Relaxed structures: ZrSiO4

In ZrSiO4, every Zr atom was replaced by Sn or Hf. Each began in the structure of ZrSiO4, and the atoms and the lattice relaxed within its symmetry.

HfSiO4 (P-3m1), unstable to distortion according to a learned potential, relaxed in PBEsol (doubtful):
{"group": "P-3m1", "cell": {"a": 5.521, "c": 10.145}, "sites": [["Hf", "2d", "1/3", "2/3", 0.0989], ["O", "2d", "1/3", "2/3", 0.2934], ["O", "3e", 0, 0.5, 0], ["O", "3f", 0, 0.5, 0.5], ["Si", "2d", "1/3", "2/3", 0.4528]]}
